Ru3Pt2Ag (Cm)

The starting structure is that of Pt (Fm-3m), with 1/2 of the Pt replaced by Ru and 1/6 of the Pt replaced by Ag in one ordered arrangement.

r2SCAN: meta-GGA DFT (our DFT code), gave the structure
HSE06: hybrid DFT (our DFT code), at the r2SCAN geometry
PBEsol: plane-wave DFT (our DFT code), relaxed for itself
PET-OMat-S: machine-learned potential, relaxed for itself

Computing times, on virtual CPUs of a shared AMD EPYC server
Method | k-points | One run
r2SCAN (our DFT code) | 13×8×13 | 2.8 min on 2 CPUs
r2SCAN (VASP) | 13×8×13 | not given
PBEsol (our DFT code) | 13×8×13 | 2.9 min on 1 CPU
r2SCAN+SOC (our DFT code) | 13×8×13 | 2.3 min on 6 CPUs
mBEEF (VASP) | 13×8×13 | not given
HSE06 (our DFT code) | 12×8×12 | 89 s on 16 CPUs
PET-OMat-S | n/a | under 1 s on 1 CPU
One run is the wall time to compute the 6-atom cell from scratch, at fixed geometry with those k-points, plus any analysis of its bands, orbitals and charges, which differs between methods.

HSE06 tends to make a metal's bands too wide and its moments too large, so a GGA is often nearer to measurement. The density of states is a broadened average over interpolated bands, and can be 20% or more from the value at the Fermi level itself.

The crystal is monoclinic, Cm (No. 8), with a = 14.342 Å, b = 2.723 Å, c = 4.779 Å, β = 109.3°. Its sites are Ru 2a (0.3393, 0, 0.002), 2a (0.4905, 0, 0.478), 2a (0.8389, 0, 0.519); Ag 2a (0.6699, 0, 0.006); Pt 2a (0.9956, 0, 0.992), 2a (0.1658, 0, 0.504).

Property | r2SCAN | HSE06 | PBEsol | PET-OMat-S
Formation energy (eV/atom) | 0.171 | n/a | 0.167 | 0.167
Volume per atom (Å³) | 14.68 | n/a | 14.40 | 14.98
Bulk modulus (GPa) | n/a | n/a | 266 | 221
Density of states at E_F (states/eV per atom) | 1.06 | 0.75 | 1.12 | n/a
Shear modulus (GPa) | n/a | n/a | 124 | 98
Debye temperature from elasticity (K) | n/a | n/a | 388 | 348
Highest phonon at Γ (cm⁻¹) | n/a | n/a | 235 | 223

It has no band gap in r2SCAN, and the states at the Fermi level are mainly Ru d and Pt d. It has none in HSE06 either.

At 0 K, PBEsol finds no imaginary vibration at the zone centre. In r2SCAN it is unstable against its elements.